Relaxed structures: La2CuO4

In La2CuO4, every Cu atom was replaced by Mg, Co, Ni or Pd. Each began in the structure of La2CuO4, and the atoms and the lattice relaxed within its symmetry.

La2MgO4 (I4/mmm), relaxed in PBEsol (Quantum ESPRESSO):
{"group": "I4/mmm", "cell": {"a": 4.053, "c": 12.235}, "sites": [["La", "4e", 0, 0, 0.3527], ["Mg", "2a", 0, 0, 0], ["O", "4c", 0, 0.5, 0], ["O", "4d", 0, 0.5, 0.25]]}

La2CoO4 (I4/mmm), spin-polarized, relaxed in PBEsol (Quantum ESPRESSO):
{"group": "I4/mmm", "cell": {"a": 3.908, "c": 12.76}, "sites": [["Co", "2a", 0, 0, 0], ["La", "4e", 0, 0, 0.3509], ["O", "4c", 0, 0.5, 0], ["O", "4d", 0, 0.5, 0.25]]}

La2PdO4 (I4/mmm), held on the lattice of La2CuO4, relaxed in PBEsol (Quantum ESPRESSO):
{"group": "I4/mmm", "cell": {"a": 3.963, "c": 12.507}, "sites": [["La", "4e", 0, 0, 0.3506], ["O", "4c", 0, 0.5, 0], ["O", "4d", 0, 0.5, 0.25], ["Pd", "2a", 0, 0, 0]]}
